Relaxed structures: BaCuPS4

Films of BaCuPS4 with (100) faces were cut to different thicknesses. Each has the bulk's composition, and bare surfaces. Indices refer to the conventional cell of the ordered crystal (I-4). The in-plane lattice was held at the bulk's, and all atoms relaxed.

The (100) surface of BaCuPS4 (I-4), 6.8 Å film, relaxed in HSE06:
14
Lattice="6.8088 0 0 0 8.1123 0 0 0 19.5965" pbc="T T F"
S 1.781 6.793 7.159
S 6.247 4.522 7.252
Ba 3.276 4.24 8.219
P 0.15 6.108 8.237
Cu 3.345 7.771 8.486
S 5.603 7.628 8.626
S 2.42 1.472 9.52
S 0.984 5.528 10.076
S 4.61 3.571 10.971
Cu 0.059 3.715 11.111
Ba 0.129 0.184 11.378
P 3.254 2.052 11.36
S 3.967 0.466 12.344
S 1.623 2.737 12.437

The (100) surface of BaCuPS4 (I-4), 6.8 Å film, relaxed in PBEsol:
14
Lattice="6.7555 0 0 0 7.7217 0 0 0 19.5965" pbc="T T F"
S 1.743 6.549 7.111
S 6.244 4.188 7.228
Ba 3.304 4.049 8.181
P 0.135 5.804 8.214
Cu 3.263 7.437 8.467
S 5.445 7.248 8.705
S 2.329 1.402 9.549
S 1.049 5.263 10.048
S 4.688 3.387 10.892
Cu 0.115 3.576 11.129
Ba 0.074 0.189 11.416
P 3.242 1.943 11.383
S 3.889 0.327 12.369
S 1.635 2.688 12.485

The (100) surface of BaCuPS4 (I-4), 6.8 Å film, relaxed in r2SCAN:
14
Lattice="6.8033 0 0 0 7.9491 0 0 0 19.5965" pbc="T T F"
S 1.757 6.729 7.14
S 6.29 4.374 7.226
Ba 3.303 4.163 8.175
P 0.143 5.979 8.22
Cu 3.308 7.635 8.483
S 5.518 7.445 8.67
S 2.387 1.433 9.535
S 1.015 5.408 10.062
S 4.687 3.47 10.927
Cu 0.094 3.661 11.113
Ba 0.098 0.188 11.422
P 3.258 2.005 11.376
S 3.915 0.4 12.371
S 1.644 2.754 12.457

The (100) surface of BaCuPS4 (I-4), 10.1 Å film, relaxed in HSE06:
21
Lattice="6.8088 0 0 0 8.1123 0 0 0 22.9743" pbc="T T F"
S 1.977 6.742 7.131
S 6.328 4.527 7.275
Ba 3.208 4.002 8.154
P 0.305 6.119 8.21
Cu 3.54 7.602 8.541
S 5.798 7.678 8.546
S 2.553 1.092 9.898
S 1.174 5.571 10.016
S 4.961 3.097 10.572
Ba 0 0.162 11.487
P 3.404 2.107 11.487
Cu 0 4.245 11.487
S 1.848 3.097 12.402
S 5.635 5.571 12.958
S 4.256 1.092 13.077
Cu 3.269 7.602 14.433
S 1.011 7.678 14.428
Ba 3.601 4.002 14.821
P 6.503 6.119 14.764
S 0.481 4.527 15.699
S 4.832 6.742 15.843

The (100) surface of BaCuPS4 (I-4), 10.1 Å film, relaxed in PBEsol:
21
Lattice="6.7555 0 0 0 7.7217 0 0 0 22.9743" pbc="T T F"
S 1.979 6.467 7.137
S 6.308 4.198 7.276
Ba 3.23 3.769 8.129
P 0.298 5.811 8.217
Cu 3.496 7.26 8.553
S 5.692 7.349 8.585
S 2.51 1.046 9.869
S 1.196 5.281 10.029
S 4.985 2.973 10.539
Ba 0 0.187 11.487
P 3.378 2.043 11.487
Cu 0 4.053 11.487
S 1.77 2.973 12.435
S 5.56 5.281 12.945
S 4.246 1.046 13.105
S 1.063 7.349 14.39
Cu 3.259 7.26 14.421
Ba 3.526 3.769 14.845
P 6.457 5.811 14.757
S 0.447 4.198 15.698
S 4.777 6.467 15.837

The (100) surface of BaCuPS4 (I-4), 10.1 Å film, relaxed in r2SCAN:
21
Lattice="6.8033 0 0 0 7.9491 0 0 0 22.9743" pbc="T T F"
S 1.991 6.657 7.135
S 6.361 4.393 7.236
Ba 3.236 3.892 8.11
P 0.308 5.989 8.197
S 5.754 7.529 8.547
Cu 3.533 7.461 8.551
S 2.556 1.063 9.879
S 1.174 5.433 10.012
S 4.989 3.057 10.568
Ba 0 0.18 11.487
P 3.402 2.085 11.487
Cu 0 4.165 11.487
S 1.814 3.057 12.406
S 5.629 5.433 12.962
S 4.248 1.063 13.095
S 1.049 7.529 14.428
Cu 3.27 7.461 14.423
P 6.495 5.989 14.778
Ba 3.568 3.892 14.864
S 0.442 4.393 15.738
S 4.812 6.657 15.839

The (100) surface of BaCuPS4 (I-4), 13.5 Å film, relaxed in HSE06:
28
Lattice="6.8088 0 0 0 8.1123 0 0 0 26.3521" pbc="T T F"
S 6.115 4.533 7.243
S 1.744 6.735 7.24
Ba 3.09 4.032 8.14
P 0.089 6.043 8.301
Cu 3.356 7.576 8.594
S 5.591 7.575 8.781
S 2.445 1.255 9.743
S 0.958 5.369 10.066
S 4.257 3.857 11.004
P 3.13 2.191 11.458
Cu 6.572 4.005 11.453
Ba 0.083 7.959 11.668
S 1.389 2.656 12.477
S 4.24 1.115 12.773
S 5.973 5.171 13.579
S 2.015 6.712 13.875
Ba 3.321 3.902 14.684
P 0.274 6.247 14.894
Cu 3.642 8.061 14.899
S 5.957 7.913 15.348
S 2.447 1.313 16.286
S 0.959 5.311 16.609
S 4.622 3.519 17.571
Cu 0.048 3.52 17.758
P 3.316 1.987 18.051
Ba 0.315 8.088 18.212
S 4.098 0.477 19.11
S 1.66 2.679 19.112

The (100) surface of BaCuPS4 (I-4), 13.5 Å film, relaxed in PBEsol:
28
Lattice="6.7555 0 0 0 7.7217 0 0 0 26.3521" pbc="T T F"
S 6.151 4.183 7.229
S 1.82 6.426 7.232
Ba 3.137 3.748 8.112
P 0.144 5.717 8.284
Cu 3.367 7.202 8.621
S 5.552 7.244 8.75
S 2.422 1.11 9.811
S 1.039 5.078 10.064
S 4.353 3.715 10.913
P 3.151 2.121 11.496
Cu 6.566 3.891 11.497
Ba 0.044 7.607 11.619
S 1.397 2.603 12.517
S 4.27 1.13 12.903
S 5.864 4.991 13.449
S 1.98 6.464 13.835
Ba 3.334 3.746 14.733
Cu 3.567 0.03 14.855
P 0.227 5.981 14.856
S 5.78 7.576 15.439
S 2.339 1.217 16.288
S 0.956 4.971 16.541
S 4.581 3.383 17.602
Cu 0.011 3.341 17.731
P 3.234 1.856 18.068
Ba 0.241 7.608 18.24
S 3.982 0.322 19.123
S 1.558 2.565 19.12

The (100) surface of BaCuPS4 (I-4), 13.5 Å film, relaxed in r2SCAN:
28
Lattice="6.8033 0 0 0 7.9491 0 0 0 26.3521" pbc="T T F"
S 6.161 4.385 7.203
S 1.779 6.631 7.228
Ba 3.107 3.894 8.08
P 0.108 5.906 8.271
Cu 3.362 7.412 8.602
S 5.567 7.429 8.739
S 2.444 1.17 9.772
S 0.98 5.237 10.048
S 4.331 3.783 10.929
P 3.148 2.165 11.468
Cu 6.579 3.967 11.465
Ba 0.053 7.822 11.638
S 1.398 2.663 12.48
S 4.249 1.127 12.839
S 5.956 5.102 13.513
S 2.004 6.638 13.872
Ba 3.348 3.848 14.714
P 0.254 6.139 14.884
Cu 3.626 7.942 14.888
S 5.874 7.758 15.423
S 2.422 1.263 16.304
S 0.957 5.145 16.58
S 4.638 3.455 17.613
Cu 0.04 3.438 17.75
P 3.293 1.932 18.081
Ba 0.295 7.868 18.272
S 4.044 0.41 19.149
S 1.623 2.656 19.125

The (100) surface of BaCuPS4 (I-4), 16.9 Å film, relaxed in HSE06:
35
Lattice="6.8088 0 0 0 8.1123 0 0 0 29.7299" pbc="T T F"
S 1.883 6.657 7.164
S 6.247 4.423 7.263
Ba 3.106 3.902 8.115
P 0.209 6.006 8.221
S 5.708 7.574 8.533
Cu 3.451 7.506 8.567
S 2.561 1.104 9.878
S 1.071 5.45 10.029
S 4.513 3.61 10.817
Ba 6.784 0.011 11.439
P 3.265 2.154 11.533
Cu 6.773 4.119 11.504
S 1.556 2.768 12.506
S 4.316 1.182 13
S 5.843 5.232 13.349
S 1.546 7.184 13.92
Cu 3.404 0.061 14.865
Ba 3.404 4.012 14.865
P 0 6.21 14.865
S 5.263 7.184 15.81
S 0.966 5.232 16.381
S 2.493 1.182 16.73
S 5.253 2.768 17.224
P 3.544 2.154 18.196
Cu 0.036 4.119 18.226
Ba 0.025 0.011 18.291
S 2.296 3.61 18.912
S 5.738 5.45 19.701
S 4.248 1.104 19.852
Cu 3.358 7.506 21.163
S 1.101 7.574 21.197
P 6.6 6.006 21.509
Ba 3.703 3.902 21.615
S 0.562 4.423 22.467
S 4.926 6.657 22.566

The (100) surface of BaCuPS4 (I-4), 16.9 Å film, relaxed in PBEsol:
35
Lattice="6.7555 0 0 0 7.7217 0 0 0 29.7299" pbc="T T F"
S 2.054 6.371 7.191
S 6.358 4.112 7.31
Ba 3.201 3.627 8.127
P 0.349 5.727 8.243
S 5.764 7.296 8.531
Cu 3.567 7.175 8.608
S 2.601 0.942 9.954
S 1.223 5.211 10.072
S 4.866 3.171 10.624
Ba 6.734 0.099 11.445
Cu 0.041 3.978 11.501
P 3.403 2.027 11.568
S 1.692 2.769 12.484
S 4.392 1.173 13.166
S 5.814 4.984 13.278
S 1.608 6.818 13.895
Cu 3.378 0.086 14.865
Ba 3.378 3.959 14.865
P 0 5.918 14.865
S 5.148 6.818 15.835
S 0.941 4.984 16.452
S 2.363 1.173 16.564
S 5.063 2.769 17.246
P 3.352 2.027 18.162
Cu 6.715 3.978 18.229
Ba 0.022 0.099 18.285
S 1.89 3.171 19.106
S 5.532 5.211 19.657
S 4.155 0.942 19.776
Cu 3.188 7.175 21.122
S 0.991 7.296 21.199
P 6.406 5.727 21.487
Ba 3.555 3.627 21.602
S 0.398 4.112 22.42
S 4.701 6.371 22.539

The (100) surface of BaCuPS4 (I-4), 16.9 Å film, relaxed in r2SCAN:
35
Lattice="6.8033 0 0 0 7.9491 0 0 0 29.7299" pbc="T T F"
S 6.411 4.3 7.247
S 2.065 6.554 7.171
Ba 3.198 3.745 8.078
P 0.355 5.901 8.201
S 5.824 7.474 8.465
Cu 3.605 7.369 8.583
S 2.654 0.969 9.932
S 1.188 5.358 10.038
S 4.813 3.322 10.656
Ba 6.786 0.086 11.416
P 3.406 2.085 11.544
Cu 0.031 4.084 11.479
S 1.695 2.827 12.448
S 4.393 1.192 13.115
S 5.877 5.118 13.302
S 1.587 7.036 13.918
Cu 3.402 0.086 14.865
Ba 3.402 4.051 14.865
P 0 6.091 14.865
S 5.217 7.036 15.812
S 0.926 5.118 16.428
S 2.41 1.192 16.615
S 5.108 2.827 17.281
P 3.397 2.085 18.186
Ba 0.017 0.086 18.314
Cu 6.773 4.084 18.25
S 1.991 3.322 19.074
S 5.615 5.358 19.692
S 4.149 0.969 19.798
Cu 3.199 7.369 21.147
S 0.979 7.474 21.265
P 6.449 5.901 21.529
Ba 3.606 3.745 21.652
S 0.393 4.3 22.482
S 4.738 6.554 22.559
